Relaxed structures: Pd4AgO8

Films of Pd4AgO8 with (110) faces were cut to different thicknesses. Each has the bulk's composition, and bare surfaces. Indices refer to the conventional cell of the ordered crystal (C2/m). The in-plane lattice was held at the bulk's, and all atoms relaxed.

Pd4AgO8 (C2/m), relaxed in PBEsol:
{"group": "C2/m", "cell": {"a": 10.624, "b": 6.132, "c": 5.862, "beta": 111.67}, "sites": [["Ag", "2a", 0, 0, 0], ["O", "4i", 0.1164, 0, 0.6849], ["O", "4i", 0.1192, 0.5, 0.674], ["O", "8j", 0.1255, 0.2415, 0.3134], ["Pd", "4h", 0, 0.2506, 0.5], ["Pd", "4i", 0.2469, 0.5, 0.4873]]}

The (110) surface of Pd4AgO8 (C2/m), 5.2 Å film, relaxed in r2SCAN:
13
Lattice="5.817 0.108 0 -1.8394 5.8598 0 0 0 16.9665" pbc="T T F"
O 1.664 5.263 6.579
O 2.721 2.374 6.761
Pd 2.065 0.54 7.186
Pd 1.162 3.513 7.202
O 0.462 1.679 7.716
O -0.471 4.57 7.697
Ag 3.918 2.686 8.483
O 2.49 0.694 9.27
O 1.557 3.584 9.25
Pd 0.856 1.75 9.764
Pd -0.046 4.723 9.78
O -0.703 2.889 10.205
O -1.485 5.86 10.387

The (110) surface of Pd4AgO8 (C2/m), 5.2 Å film, relaxed in PBEsol:
13
Lattice="5.8617 0 0 -1.9614 5.811 0 0 0 16.9665" pbc="T T F"
O 1.574 5.206 6.58
O 2.724 2.343 6.787
Pd 2.09 0.498 7.182
Pd 1.136 3.447 7.193
O -0.523 4.461 7.647
O 0.49 1.616 7.662
Ag 3.9 2.576 8.483
O 2.462 0.691 9.32
O 1.449 3.537 9.305
Pd 0.803 1.706 9.773
Pd -0.152 4.654 9.785
O -0.786 2.809 10.18
O -1.596 5.757 10.386

The (110) surface of Pd4AgO8 (C2/m), 10.4 Å film, relaxed in r2SCAN:
26
Lattice="5.817 0.108 0 -1.8394 5.8598 0 0 0 22.1752" pbc="T T F"
O 1.802 5.289 6.435
O 2.921 2.434 6.654
Pd 2.306 0.618 7.177
Pd 1.448 3.611 7.262
O 0.776 1.769 7.904
O -0.162 4.664 7.906
Ag 4.219 2.671 8.374
O 1.892 3.657 9.313
O 2.811 0.801 9.414
Pd 1.191 1.853 9.849
Pd 0.298 4.82 9.851
O 0.5 0.025 10.322
O -0.46 2.968 10.261
O 1.459 1.956 11.854
O 0.58 4.873 11.915
Pd 0.769 0.128 12.327
Pd -0.179 3.021 12.324
O 4.966 1.288 12.761
O 4.045 4.291 12.862
Ag 1.718 5.278 13.801
O 1.184 0.212 14.271
O 0.282 3.176 14.269
Pd -1.328 4.23 14.913
Pd -0.347 1.363 14.999
O 3.016 5.515 15.521
O 4.135 2.66 15.74

The (110) surface of Pd4AgO8 (C2/m), 10.4 Å film, relaxed in PBEsol:
26
Lattice="5.8617 0 0 -1.9614 5.811 0 0 0 22.1752" pbc="T T F"
O 1.759 5.291 6.427
O 3 2.482 6.706
Pd 2.403 0.654 7.18
Pd 1.497 3.63 7.296
O 0.889 1.775 7.908
O -0.131 4.647 7.916
Ag 4.232 2.633 8.421
O 1.884 3.656 9.381
O 2.874 0.84 9.519
Pd 1.213 1.84 9.869
Pd 0.272 4.789 9.878
O -0.473 2.919 10.225
O -1.4 5.805 10.298
O 1.377 1.923 11.878
O 0.45 4.809 11.95
Pd 0.726 0.077 12.306
Pd -0.294 2.939 12.297
O 4.927 1.078 12.656
O 3.955 4.072 12.794
Ag 1.607 5.095 13.755
O 1.049 0.143 14.267
O 0.108 3.082 14.26
Pd 4.342 4.099 14.879
Pd 5.397 1.263 14.995
O 2.839 5.246 15.469
O 4.08 2.438 15.749

The (110) surface of Pd4AgO8 (C2/m), 15.6 Å film, relaxed in r2SCAN:
39
Lattice="5.817 0.108 0 -1.8394 5.8598 0 0 0 27.3839" pbc="T T F"
O 1.334 5.097 6.22
O 2.441 2.236 6.379
Pd 1.893 0.43 7.035
Pd 1.102 3.461 7.161
Ag 4.252 2.068 7.454
O -0.459 4.538 7.931
O 0.486 1.621 7.95
O 1.685 3.586 9.169
O 2.653 0.708 9.331
Pd 1.084 1.797 9.838
Pd 0.165 4.747 9.813
O -0.504 2.921 10.456
O -1.385 5.854 10.491
O 1.605 1.984 11.797
O 0.708 4.892 11.831
Pd 0.988 0.172 12.401
Pd 0.022 3.076 12.38
O 4.286 4.347 13.05
O 5.243 1.36 13.061
Ag 2.019 5.263 13.692
O 1.591 0.319 14.334
O 0.634 3.307 14.323
Pd 0.038 1.483 15.004
Pd -0.927 4.387 14.983
O 4.272 2.682 15.587
O 3.33 5.635 15.553
O 0.564 1.637 16.928
O -0.394 4.565 16.893
Pd 4.793 2.869 17.546
Pd 3.873 5.78 17.571
O 3.224 3.959 18.053
O 4.192 1.08 18.215
O -0.425 2.938 19.434
O 0.519 0.02 19.453
Ag 1.626 2.598 19.93
Pd 4.775 1.206 20.223
Pd 3.985 4.236 20.349
O 3.436 2.431 21.005
O 2.704 5.429 21.164

The (110) surface of Pd4AgO8 (C2/m), 15.6 Å film, relaxed in PBEsol:
39
Lattice="5.8617 0 0 -1.9614 5.811 0 0 0 27.3839" pbc="T T F"
O 1.535 5.182 6.292
O 2.7 2.31 6.441
Pd 2.198 0.513 7.122
Pd 1.319 3.517 7.191
Ag 4.576 2.139 7.302
O 0.683 1.684 7.925
O -0.296 4.538 7.911
O 2.727 0.758 9.312
O 1.755 3.626 9.286
Pd 0.187 4.735 9.842
Pd 1.155 1.824 9.86
O -0.453 2.908 10.445
O -1.408 5.809 10.472
O 1.603 1.99 11.822
O 0.649 4.887 11.871
Pd 1.016 0.169 12.406
Pd -0.009 3.049 12.388
O 5.288 1.211 13.046
O 4.273 4.177 13.036
Ag 1.939 5.152 13.692
O 1.566 0.316 14.348
O 0.551 3.282 14.338
Pd -0.014 1.444 14.996
Pd -1.039 4.324 14.978
O 3.228 5.418 15.513
O 4.236 2.503 15.562
O 0.43 1.585 16.939
O -0.576 4.495 16.912
Pd 4.684 2.67 17.524
Pd 3.691 5.569 17.542
O 4.084 0.867 18.098
O 3.112 3.735 18.072
O -0.705 2.809 19.459
O -1.688 5.766 19.473
Ag 1.264 2.354 20.082
Pd 4.52 0.976 20.193
Pd 3.641 3.98 20.262
O 3.139 2.183 20.943
O 2.343 5.122 21.092
